Crystal record: Au2SiS3 (Cmc21)

Au2SiS3 was built from Ag2SiS3 (Cmc21) by replacing Ag by Au.

Our DFT code relaxed the cell in PBEsol, with our DFT code's soft PAW datasets, plane waves to 420 eV, Gaussian smearing of 0.02 eV. That geometry also served for the hybrid HSE06 (VASP). A copy was also relaxed with r2SCAN (our DFT code).

Computing times, on virtual CPUs of a shared AMD EPYC server
Method | k-points | One run
PBEsol (our DFT code) | 4×4×4 | 39 s on 1 CPU
r2SCAN (our DFT code) | 4×4×4 | 69 s on 1 CPU
LMBJ (VASP) | 4×4×4 | not given
HISS (our DFT code) | 2×2×2 | 48 s on 1 CPU
HSE06 (VASP) | 2×2×2 | not given
One run is the wall time to compute the 12-atom cell from scratch, at fixed geometry with those k-points, plus any analysis of its bands, orbitals and charges, which differs between methods.

An atom moved by 1.2 Å as the cell relaxed, so its bonds may not be those that it was built with. The cell's proportions changed by 22% as it relaxed. The formation energy's elemental references include the S8 molecule.

The crystal is orthorhombic, Cmc21 (No. 36), with a = 12.230 Å, b = 7.783 Å, c = 5.834 Å. Its sites are Si 4a (0, 0.361, 0.077); S 4a (0, 0.617, 0.206), 8b (0.1502, 0.229, 0.153); Au 8b (0.1277, 0.005, 0.410). Si has 4 S at 2.13 to 2.17 Å.

Property | PBEsol | HSE06 | r2SCAN
Band gap (eV) | 1.10 | 2.04 | 1.68
Formation energy (eV/atom) | −0.300 | n/a | −0.394
Volume per atom (Å³) | 23.14 | n/a | 23.89
Mean static permittivity | 7.9 | n/a | n/a
Bulk modulus (GPa) | 15 | n/a | n/a
Harmonic-mean electron mass (m_e) | 0.396 | n/a | 0.511

In PBEsol the gap is indirect; the valence edge is mainly Au d and S p; the conduction edge is mainly Au p and S p. The machine-learned potential PET-OMat-S has no result, as it relaxes the crystal to another structure.

At 0 K, PBEsol finds a vibration that is very soft or unstable, though PBEsol in the program VASP finds no imaginary vibration at the zone centre.